Relaxed structures: Ta2AgCuAl2

In Ta2AgCuAl2, one Ta atom in 12 (next to 2 Ag, 7 Al, 3 Cu and 4 Ta) was replaced by Sc, Nb or W. All runs used one cell of 36 atoms, in which the atoms and the lattice relaxed.

Ta2AgCuAl2 (Pm), relaxed in r2SCAN:
{"group": "Pm", "cell": {"a": 5.044, "b": 8.208, "c": 5.103, "beta": 119.19}, "sites": [["Ag", "1b", 0.1678, 0.5, 0.3458], ["Ag", "1b", 0.1799, 0.5, 0.8435], ["Al", "1a", 0.3514, 0, 0.1642], ["Al", "1a", 0.8345, 0, 0.6439], ["Al", "2c", 0.982, 0.2527, 0.0007], ["Cu", "1a", 0.8362, 0, 0.1631], ["Cu", "1b", 0.6611, 0.5, 0.8282], ["Ta", "2c", 0.3379, 0.18, 0.6641], ["Ta", "2c", 0.6646, 0.3067, 0.3409]]}

Ta2AgCuAl2 (Pm), relaxed in PBEsol:
{"group": "Pm", "cell": {"a": 5.027, "b": 8.153, "c": 5.089, "beta": 119.18}, "sites": [["Ag", "1b", 0.1673, 0.5, 0.3462], ["Ag", "1b", 0.1809, 0.5, 0.8443], ["Al", "1a", 0.3519, 0, 0.1637], ["Al", "1a", 0.8352, 0, 0.6433], ["Al", "2c", 0.9812, 0.2532, 0.001], ["Cu", "1a", 0.8364, 0, 0.1632], ["Cu", "1b", 0.6605, 0.5, 0.8269], ["Ta", "2c", 0.3384, 0.1809, 0.6638], ["Ta", "2c", 0.6642, 0.308, 0.3414]]}

Ta2AgCuAl2 (Pm), relaxed in r2SCAN+D3(BJ)-ATM:
{"group": "Pm", "cell": {"a": 5.03, "b": 8.183, "c": 5.089, "beta": 119.21}, "sites": [["Ag", "1b", 0.1686, 0.5, 0.3458], ["Ag", "1b", 0.179, 0.5, 0.8427], ["Al", "1a", 0.3513, 0, 0.1642], ["Al", "1a", 0.8345, 0, 0.644], ["Al", "2c", 0.9821, 0.2526, 0.0006], ["Cu", "1a", 0.8362, 0, 0.1631], ["Cu", "1b", 0.6611, 0.5, 0.8292], ["Ta", "2c", 0.3379, 0.1802, 0.6642], ["Ta", "2c", 0.6646, 0.3068, 0.3406]]}

Sc substituting for Ta (next to 2 Ag, 7 Al, 3 Cu and 4 Ta) in Ta2AgCuAl2 (Pm), 1 in 12, relaxed in r2SCAN:
36
Lattice="-0.0048 8.2204 0.0071 -7.5946 0.0083 4.4228 0.1754 0.0076 8.8477" pbc="T T T"
Ag -1.249 4.128 0.797
Ta -2.556 6.736 1.505
Al -0.064 8.22 1.572
Cu -2.515 4.114 2.925
Ta -5.024 5.704 2.942
Ta 0.037 2.562 2.979
Cu -6.342 0.014 3.708
Al -3.88 8.209 3.679
Cu -1.248 8.208 3.711
Al -2.4 2.071 4.326
Al -2.441 6.137 4.353
Ag -6.252 4.082 5.172
Ag -3.722 4.071 5.218
Ag -1.126 4.124 5.187
Sc -5.016 1.549 5.914
Ta 0.092 1.493 5.922
Ta -5.01 6.626 5.913
Ta 0.088 6.74 5.923
Al -2.48 8.207 5.983
Ta -2.309 2.559 7.402
Cu -4.998 4.125 7.359
Ta -7.507 5.719 7.371
Ta -2.371 5.71 7.372
Al -6.386 0.013 8.137
Cu -3.709 0.021 8.107
Al -1.249 8.219 8.13
Al -4.897 2.09 8.806
Al -4.895 6.172 8.762
Ag -6.202 4.141 9.634
Ag -3.592 4.137 9.589
Ta -2.384 1.499 10.337
Al -4.987 8.226 10.41
Ta -4.85 2.562 11.718
Cu -7.447 4.139 11.775
Al -7.398 2.087 13.169
Al -7.354 6.169 13.2

Sc substituting for Ta (next to 2 Ag, 7 Al, 3 Cu and 4 Ta) in Ta2AgCuAl2 (Pm), 1 in 12, relaxed in PBEsol:
36
Lattice="-0.0046 8.1651 0.0066 -7.5698 0.0077 4.4042 0.1788 0.007 8.8173" pbc="T T T"
Ag -1.243 4.098 0.798
Ta -2.553 1.489 1.487
Ta -2.548 6.684 1.501
Al -0.066 8.165 1.567
Cu -2.513 4.086 2.911
Ta -5.004 5.655 2.93
Ta 0.044 2.552 2.965
Cu -6.324 0.012 3.689
Al -3.871 8.154 3.667
Cu -1.241 8.152 3.697
Al -2.388 2.062 4.308
Al -2.428 6.091 4.333
Ag -6.227 4.057 5.149
Ag -3.707 4.047 5.204
Ag -1.117 4.096 5.165
Sc -4.999 1.544 5.892
Ta 0.092 1.489 5.903
Ta -4.994 6.582 5.892
Ta 0.088 6.687 5.904
Al -2.473 8.152 5.963
Cu -4.987 4.097 7.33
Cu 0.144 4.105 7.324
Ta -7.476 5.668 7.339
Ta -2.359 5.661 7.342
Ta -2.298 2.548 7.371
Al -6.366 0.012 8.109
Cu -3.691 0.018 8.082
Al -1.246 8.163 8.104
Al -4.874 6.125 8.727
Al -4.874 2.079 8.769
Ag -6.176 4.11 9.604
Ag -3.573 4.11 9.552
Al -4.97 8.17 10.373
Ta -4.827 2.551 11.678
Al -7.366 2.077 13.117
Al -7.324 6.122 13.149

Nb substituting for Ta (next to 2 Ag, 7 Al, 3 Cu and 4 Ta) in Ta2AgCuAl2 (Pm), 1 in 12, relaxed in r2SCAN:
36
Lattice="0.0007 8.2113 0.0004 -7.5672 -0.0004 4.4009 0.179 0.0005 8.8111" pbc="T T T"
Ag -1.243 4.105 0.791
Ta -2.546 1.479 1.487
Ta -2.545 6.733 1.488
Al -0.029 8.21 1.549
Ta -5.001 2.519 2.921
Cu -2.503 4.106 2.911
Ta -5 5.693 2.926
Al -3.872 -0.001 3.673
Cu -1.226 8.21 3.684
Al -2.412 2.076 4.323
Al -2.414 6.136 4.325
Ag -6.216 4.107 5.14
Ag -1.111 4.107 5.144
Ag -3.705 4.106 5.196
Nb -5.011 1.475 5.891
Ta 0.094 1.479 5.893
Ta -5.009 6.732 5.892
Ta 0.095 6.734 5.894
Al -2.488 0 5.952
Ta -7.466 2.519 7.33
Ta -2.355 2.52 7.334
Cu -4.968 4.115 7.316
Cu 0.136 4.107 7.318
Ta -7.462 5.691 7.329
Ta -2.36 5.693 7.332
Al -6.337 -0.001 8.08
Al -1.231 0 8.081
Cu -3.685 8.208 8.093
Al -4.876 2.076 8.727
Al -4.878 6.137 8.733
Ag -3.574 4.107 9.55
Ag -6.168 4.105 9.601
Al -4.952 0.001 10.356
Cu -6.154 8.208 12.486
Al -7.34 2.075 13.131
Al -7.342 6.135 13.133

Nb substituting for Ta (next to 2 Ag, 7 Al, 3 Cu and 4 Ta) in Ta2AgCuAl2 (Pm), 1 in 12, relaxed in PBEsol:
36
Lattice="0.0008 8.1549 0.0003 -7.5449 -0.0006 4.3845 0.1807 0.0003 8.7821" pbc="T T T"
Ag -1.236 4.076 0.793
Ta -2.541 1.476 1.484
Ta -2.54 6.68 1.485
Al -0.031 8.154 1.545
Ta -4.983 2.514 2.909
Cu -2.501 4.078 2.898
Ta -4.982 5.642 2.913
Al -3.866 0 3.663
Cu -1.222 8.153 3.672
Al -2.402 2.065 4.306
Al -2.403 6.09 4.307
Ag -6.193 4.079 5.12
Ag -1.102 4.079 5.125
Ag -3.69 4.077 5.183
Al -2.485 0 5.934
Nb -4.999 1.469 5.873
Ta 0.093 1.476 5.876
Ta -4.997 6.679 5.874
Ta 0.094 6.68 5.877
Ta -7.44 2.513 7.302
Ta -2.343 2.514 7.308
Cu -4.957 4.086 7.288
Cu 0.132 4.078 7.291
Ta -7.436 5.641 7.301
Ta -2.348 5.643 7.306
Al -6.321 -0.001 8.054
Al -1.23 0.001 8.057
Cu -3.673 8.151 8.066
Al -4.856 2.065 8.691
Al -4.859 6.09 8.7
Ag -3.557 4.078 9.515
Ag -6.145 4.076 9.572
Al -4.939 0.002 10.323
Cu -6.134 8.151 12.445
Al -7.311 2.064 13.084
Al -7.315 6.088 13.084

W substituting for Ta (next to 2 Ag, 7 Al, 3 Cu and 4 Ta) in Ta2AgCuAl2 (Pm), 1 in 12, relaxed in r2SCAN:
36
Lattice="0.0025 8.2011 -0.0018 -7.5464 -0.0033 4.3855 0.1819 -0.0018 8.7862" pbc="T T T"
Ag -1.237 4.093 0.79
Ta -2.54 1.478 1.484
Ta -2.54 6.726 1.478
Al -0.023 8.199 1.539
Cu -2.5 4.105 2.902
Ta -4.985 5.686 2.911
Ta -4.986 2.506 2.956
Cu -6.314 -0.003 3.671
Al -3.859 0.006 3.667
Cu -1.217 8.199 3.67
Al -2.391 2.073 4.304
Al -2.411 6.13 4.314
Ag -6.191 4.109 5.12
Ag -1.101 4.102 5.118
Ag -3.691 4.092 5.181
Al -2.486 0.004 5.931
W -5.017 1.444 5.883
Ta 0.093 1.479 5.876
Ta 0.101 6.726 5.88
Ta -4.999 6.771 5.873
Ta -7.39 2.498 7.275
Ta -2.385 2.505 7.29
Cu -4.946 4.105 7.29
Cu 0.131 4.096 7.298
Ta -7.435 5.685 7.302
Ta -2.345 5.682 7.31
Al -1.226 0 8.054
Al -6.31 8.194 8.052
Cu -3.678 8.194 8.06
Al -4.86 2.065 8.69
Al -4.864 6.122 8.707
Ag -3.561 4.091 9.521
Ag -6.144 4.085 9.575
Al -4.934 -0.001 10.326
Al -7.315 2.067 13.095
Al -7.322 6.122 13.093

W substituting for Ta (next to 2 Ag, 7 Al, 3 Cu and 4 Ta) in Ta2AgCuAl2 (Pm), 1 in 12, relaxed in PBEsol:
36
Lattice="0.0026 8.1444 -0.0019 -7.5273 -0.0034 4.3712 0.1828 -0.0019 8.7597" pbc="T T T"
Ag -1.232 4.064 0.792
Ta -2.536 1.473 1.482
Ta -2.537 6.672 1.476
Al -0.026 8.142 1.536
Ta -4.97 2.502 2.943
Cu -2.498 4.077 2.89
Ta -4.97 5.634 2.899
Cu -6.298 -0.003 3.661
Al -3.855 0.007 3.658
Cu -1.213 8.142 3.659
Al -2.382 2.062 4.288
Al -2.401 6.084 4.298
Ag -6.172 4.081 5.103
Ag -1.094 4.073 5.102
Ag -3.679 4.063 5.168
Al -2.483 0.005 5.914
W -5.007 1.438 5.868
Ta 0.091 1.474 5.861
Ta -4.989 6.718 5.857
Ta 0.099 6.673 5.865
Ta -7.37 2.493 7.252
Ta -2.373 2.501 7.267
Cu -4.937 4.078 7.264
Cu 0.128 4.066 7.273
Ta -7.414 5.633 7.278
Ta -2.335 5.631 7.286
Al -1.226 0 8.033
Al -6.298 8.137 8.029
Cu -3.668 8.138 8.035
Al -4.843 2.055 8.656
Al -4.848 6.075 8.678
Ag -6.126 4.056 9.548
Ag -3.548 4.062 9.489
Al -4.924 0 10.296
Al -7.299 6.074 13.049
Al -7.29 2.056 13.053

W substituting for Ta (next to 2 Ag, 7 Al, 3 Cu and 4 Ta) in Ta2AgCuAl2 (Pm), 1 in 12, relaxed in r2SCAN+D3(BJ)-ATM:
36
Lattice="0.0025 8.175 -0.0017 -7.5269 -0.0032 4.3741 0.1798 -0.0017 8.7605" pbc="T T T"
Ag -1.235 4.08 0.786
Ta -2.533 1.475 1.48
Ta -2.533 6.703 1.474
Al -0.023 8.173 1.534
Ta -4.974 2.499 2.948
Cu -2.49 4.092 2.894
Ta -4.973 5.666 2.904
Cu -6.297 -0.003 3.661
Al -3.849 0.006 3.657
Cu -1.216 -0.002 3.661
Al -2.387 2.065 4.293
Al -2.405 6.112 4.303
Ag -6.177 4.095 5.108
Ag -1.1 4.089 5.105
Ag -3.683 4.08 5.164
Al -2.48 0.004 5.913
W -5.003 1.441 5.867
Ta 0.093 1.475 5.859
Ta -4.986 6.747 5.857
Ta 0.1 6.703 5.863
Ta -7.374 2.492 7.257
Ta -2.381 2.498 7.27
Cu -4.933 4.093 7.27
Cu 0.132 4.082 7.277
Ta -7.417 5.666 7.283
Ta -2.342 5.663 7.289
Al -1.223 0 8.031
Al -6.294 8.168 8.029
Cu -3.669 8.168 8.037
Al -4.849 2.057 8.665
Al -4.853 6.103 8.684
Ag -6.13 4.072 9.546
Ag -3.555 4.078 9.496
Al -4.922 0 10.296
Al -7.298 2.059 13.059
Al -7.305 6.103 13.057
